Relaxed structures: ScZrRuCo

In ScZrRuCo, one Sc atom in 8 was replaced by La or Hf. All runs used one cell of 32 atoms, in which the atoms and the lattice relaxed.

ScZrRuCo (P4mm), spin-polarized, relaxed in r2SCAN:
{"group": "P4mm", "cell": {"a": 3.21, "c": 6.404}, "sites": [["Co", "1b", 0.5, 0.5, 0.7487], ["Ru", "1b", 0.5, 0.5, 0.2574], ["Sc", "1a", 0, 0, 0.0018], ["Zr", "1a", 0, 0, 0.5047]]}

La substituting for Sc in ScZrRuCo (P4mm), 1 in 8, spin-polarized, relaxed in r2SCAN:
{"group": "I4mm", "cell": {"a": 9.128, "c": 12.965}, "sites": [["Co", "8d", 0, 0.2494, 0.6255], ["Co", "8d", 0, 0.2584, 0.1295], ["La", "2a", 0, 0, 0.0013], ["Ru", "8d", 0, 0.249, 0.3714], ["Ru", "8d", 0, 0.2537, 0.8676], ["Sc", "2a", 0, 0, 0.4997], ["Sc", "4b", 0, 0.5, 0.499], ["Sc", "8c", 0.2443, 0.2443, 0.4985], ["Zr", "2a", 0, 0, 0.2533], ["Zr", "2a", 0, 0, 0.7429], ["Zr", "4b", 0, 0.5, 0.248], ["Zr", "8c", 0.2497, 0.2497, 0.2472]]}

La substituting for Sc in ScZrRuCo (P4mm), 1 in 8, spin-polarized, relaxed in PBEsol:
{"group": "I4mm", "cell": {"a": 9.044, "c": 12.598}, "sites": [["Co", "8d", 0, 0.2484, 0.3743], ["Co", "8d", 0, 0.2605, 0.8703], ["La", "2a", 0, 0, 0.9925], ["Ru", "8d", 0, 0.2491, 0.6284], ["Ru", "8d", 0, 0.2536, 0.1311], ["Sc", "2a", 0, 0, 0.4987], ["Sc", "4b", 0, 0.5, 0.0009], ["Sc", "8c", 0.2445, 0.2445, 0.5011], ["Zr", "2a", 0, 0, 0.2575], ["Zr", "2a", 0, 0, 0.7474], ["Zr", "4b", 0, 0.5, 0.2551], ["Zr", "8c", 0.2499, 0.2499, 0.2554]]}

Hf substituting for Sc in ScZrRuCo (P4mm), 1 in 8, spin-polarized, relaxed in r2SCAN:
{"group": "I4mm", "cell": {"a": 9.082, "c": 12.826}, "sites": [["Co", "8d", 0, 0.2467, 0.8758], ["Co", "8d", 0, 0.2507, 0.3739], ["Hf", "2a", 0, 0, 0.001], ["Ru", "8d", 0, 0.2481, 0.1276], ["Ru", "8d", 0, 0.2508, 0.629], ["Sc", "2a", 0, 0, 0.5011], ["Sc", "4b", 0, 0.5, 0.0008], ["Sc", "8c", 0.2489, 0.2489, 0.5006], ["Zr", "2a", 0, 0, 0.2536], ["Zr", "2a", 0, 0, 0.7514], ["Zr", "4b", 0, 0.5, 0.2526], ["Zr", "8c", 0.2498, 0.2498, 0.7523]]}

Hf substituting for Sc in ScZrRuCo (P4mm), 1 in 8, spin-polarized, relaxed in PBEsol:
{"group": "I4mm", "cell": {"a": 8.995, "c": 12.505}, "sites": [["Co", "8d", 0, 0.2464, 0.8752], ["Co", "8d", 0, 0.2507, 0.373], ["Hf", "2a", 0, 0, 0.9997], ["Ru", "8d", 0, 0.2487, 0.127], ["Ru", "8d", 0, 0.2507, 0.6282], ["Sc", "2a", 0, 0, 0.5001], ["Sc", "4b", 0, 0.5, 0.5], ["Sc", "8c", 0.2489, 0.2489, 0.4998], ["Zr", "2a", 0, 0, 0.2559], ["Zr", "2a", 0, 0, 0.7529], ["Zr", "4b", 0, 0.5, 0.2549], ["Zr", "8c", 0.25, 0.25, 0.7547]]}
